Relaxed structures: MgZn3SnO6

A uniaxial stress strained MgZn3SnO6 along [1-100]. Positive strain is tensile. Indices refer to the conventional cell of the ordered crystal (R3m). The atoms and the rest of the lattice relaxed, so that the only stress is the imposed one.

MgZn3SnO6 (R3m), -1% uniaxial strain along [1-100], relaxed in PBE (VASP):
{"group": "Cm", "cell": {"a": 5.801, "b": 3.399, "c": 13.838, "beta": 97.87}, "sites": [["Mg", "2a", 0.3665, 0.5, 0.6043], ["O", "2a", 0.0696, 0, 0.1994], ["O", "2a", 0.1898, 0.5, 0.0693], ["O", "2a", 0.1917, 0, 0.5728], ["O", "2a", 0.2952, 0.5, 0.3884], ["O", "2a", 0.3128, 0, 0.9401], ["O", "2a", 0.4142, 0.5, 0.753], ["Sn", "2a", 0.0099, 0, 0.0233], ["Zn", "2a", 0.1424, 0, 0.4233], ["Zn", "2a", 0.2462, 0.5, 0.2371], ["Zn", "2a", 0.2616, 0, 0.7892]]}

MgZn3SnO6 (R3m), -0.5% uniaxial strain along [1-100], relaxed in PBE (VASP):
{"group": "Cm", "cell": {"a": 5.831, "b": 3.391, "c": 13.821, "beta": 98.0}, "sites": [["Mg", "2a", 0.3673, 0.5, 0.6042], ["O", "2a", 0.068, 0, 0.1995], ["O", "2a", 0.1897, 0.5, 0.0692], ["O", "2a", 0.1914, 0, 0.5728], ["O", "2a", 0.2957, 0.5, 0.3885], ["O", "2a", 0.3131, 0, 0.9402], ["O", "2a", 0.416, 0.5, 0.7531], ["Sn", "2a", 0.0089, 0, 0.0234], ["Zn", "2a", 0.1417, 0, 0.4231], ["Zn", "2a", 0.2459, 0.5, 0.237], ["Zn", "2a", 0.2624, 0, 0.7891]]}

MgZn3SnO6 (R3m), +0.5% uniaxial strain along [1-100], relaxed in PBE (VASP):
{"group": "Cm", "cell": {"a": 5.889, "b": 3.375, "c": 13.786, "beta": 98.27}, "sites": [["Mg", "2a", 0.3688, 0.5, 0.6039], ["O", "2a", 0.0649, 0, 0.1996], ["O", "2a", 0.1896, 0.5, 0.0692], ["O", "2a", 0.1907, 0, 0.573], ["O", "2a", 0.2968, 0.5, 0.3887], ["O", "2a", 0.3138, 0, 0.9404], ["O", "2a", 0.4194, 0.5, 0.7532], ["Sn", "2a", 0.0066, 0, 0.0236], ["Zn", "2a", 0.1405, 0, 0.4229], ["Zn", "2a", 0.2452, 0.5, 0.2368], ["Zn", "2a", 0.2636, 0, 0.7889]]}

MgZn3SnO6 (R3m), +1% uniaxial strain along [1-100], relaxed in PBE (VASP):
{"group": "Cm", "cell": {"a": 5.919, "b": 3.367, "c": 13.768, "beta": 98.4}, "sites": [["Mg", "2a", 0.3696, 0.5, 0.6038], ["O", "2a", 0.0634, 0, 0.1996], ["O", "2a", 0.1894, 0.5, 0.0692], ["O", "2a", 0.1904, 0, 0.573], ["O", "2a", 0.2974, 0.5, 0.3888], ["O", "2a", 0.3142, 0, 0.9405], ["O", "2a", 0.421, 0.5, 0.7533], ["Sn", "2a", 0.0055, 0, 0.0238], ["Zn", "2a", 0.1399, 0, 0.4227], ["Zn", "2a", 0.2449, 0.5, 0.2366], ["Zn", "2a", 0.2642, 0, 0.7888]]}

MgZn3SnO6 (R3m), +1% uniaxial strain along [1-100], other dimensions held, relaxed in PBE (VASP):
{"group": "Cm", "cell": {"a": 5.919, "b": 3.383, "c": 13.805, "beta": 98.22}, "sites": [["Mg", "2a", 0.1309, 0, 0.396], ["O", "2a", 0.0799, 0, 0.2466], ["O", "2a", 0.1854, 0.5, 0.0591], ["O", "2a", 0.2031, 0, 0.6116], ["O", "2a", 0.3094, 0.5, 0.4272], ["O", "2a", 0.3105, 0, 0.9309], ["O", "2a", 0.436, 0.5, 0.8007], ["Sn", "2a", 0.4934, 0.5, 0.976], ["Zn", "2a", 0.236, 0.5, 0.2107], ["Zn", "2a", 0.2554, 0, 0.7636], ["Zn", "2a", 0.3598, 0.5, 0.5773]]}
